Computed properties of Zr3C2N (P6322)

Zr3C2N was built from ZrN (P63/mmc) by replacing 66.7% of the N by C in an ordered pattern.

How was it computed?
Our DFT code relaxed the cell in PBEsol, with our DFT code's soft PAW datasets, plane waves to 420 eV, Gaussian smearing of 0.1 eV. A copy was also relaxed with the machine-learned potential MACE-MPA-0.

Computing times, on virtual CPUs of a shared Intel Xeon (Granite Rapids) server
Method | k-points | One run
PBEsol (our DFT code) | 6×7×7 | 84 s on 1 CPU
r2SCAN (VASP) | 6×7×7 | not given
MACE-MPA-0 | n/a | under 1 s on 1 CPU
One run is the wall time to compute the 12-atom cell from scratch, at fixed geometry with those k-points, plus any analysis of its bands, orbitals and charges, which differs between methods.

The density of states is a broadened average over interpolated bands, and can be 20% or more from the value at the Fermi level itself. The formation energy's elemental references include diamond-cubic C.

Where are the atoms?
data_Zr3C2N
_symmetry_space_group_name_H-M 'P6322'
_symmetry_Int_Tables_number 182
_cell_length_a 5.617
_cell_length_b 5.617
_cell_length_c 5.451
_cell_angle_alpha 90
_cell_angle_beta 90
_cell_angle_gamma 120
loop_
_atom_site_label
_atom_site_fract_x
_atom_site_fract_y
_atom_site_fract_z
C1 0 0 0.25
C2 0.6667 0.3333 0.25
N1 0.3333 0.6667 0.25
Zr1 0 0.6619 0

What is known of its stability?
At 0 K, PBEsol finds no imaginary vibration at the zone centre.

What does the calculation predict?
Property | PBEsol | MACE-MPA-0
Formation energy (eV/atom) | −1.123 | −1.087
Volume per atom (Å³) | 12.41 | 12.73
Bulk modulus (GPa) | 241 | 224
Density of states within 0.4 eV of E_F (states/eV per atom) | 0.31 | n/a
Shear modulus (GPa) | 150 | 142

It has no band gap in PBEsol, and the states at the Fermi level are mainly Zr d and C p.